Computed properties of Al4Se5S (Cm)

Al4Se5S was derived from Ga2Te3 (Imm2) by replacing Ga by Al, then replacing Te by S, then replacing 83.3% of the S by Se in an ordered pattern.

VASP relaxed the cell in HSE06, with PBE PAW potentials (Al, S, Se), a 370 eV cutoff, Gaussian smearing of 0.02 eV, 25% exact exchange screened at 0.2 1/Å, and energies, forces and stresses corrected to twice the k-points along each axis by r2SCAN's change. A copy was also relaxed with r2SCAN (VASP) and the machine-learned potential PET-MAD-S 1.6.

Computing times, on virtual CPUs of a shared Intel Xeon server
Method | k-points | One run
HSE06 (VASP) | 3×3×3 | not given
r2SCAN (VASP) | 5×5×5 | not given
SCAN (GPAW) | 5×5×5 | 3.2 min on 2 CPUs
PBE0-1/3 (VASP) | 3×3×3 | not given
PET-MAD-S 1.6 | n/a | under 1 s on 1 CPU
One run is the wall time to compute the 10-atom cell from scratch, at fixed geometry with those k-points, plus any analysis of its bands, orbitals and charges, which differs between methods. Semilocal runs correct the energies, forces and stresses of HSE06 (VASP) for a coarse k-mesh, and a single run's time leaves them out.

The formation energy's elemental references include the S8 molecule. The HSE06 k-mesh is coarse, which can put its gap about 0.05 eV off.

The crystal is monoclinic (Cm). Its primitive cell in POSCAR format:
Al4Se5S
1.0
1.9178 5.7644 2.8218
-1.9178 5.7644 -2.8218
-3.8329 0 5.6417
Al Se S
4 5 1
Direct
0.3437 0.3444 0.5002
0.8396 0.8392 0.9999
0.1608 0.1604 0.9999
0.6556 0.6563 0.5002
0.8771 0.1229 0.8778
0.0495 0.2852 0.3822
0.5454 0.7809 0.8828
0.2191 0.4546 0.8828
0.7148 0.9505 0.3822
0.3915 0.6085 0.389

Method | Band gap (eV) | Formation energy (eV/atom) | Volume per atom (Å³) | Bulk modulus (GPa)
HSE06 | 2.88 | −1.019 | 24.94 | n/a
r2SCAN | 2.36 | −1.044 | 24.83 | n/a
PET-MAD-S 1.6 | n/a | −1.050 | 24.82 | 33

In HSE06 the gap is direct in this ordered cell. PBE0-1/3 typically makes a semiconductor's gap 1.1 eV too wide. The hybrid PBE0-1/3 in the program VASP disagrees on the band gap, giving 4.11 eV.

At 0 K, PET-MAD-S 1.6 finds no imaginary vibration in a supercell of 80 atoms.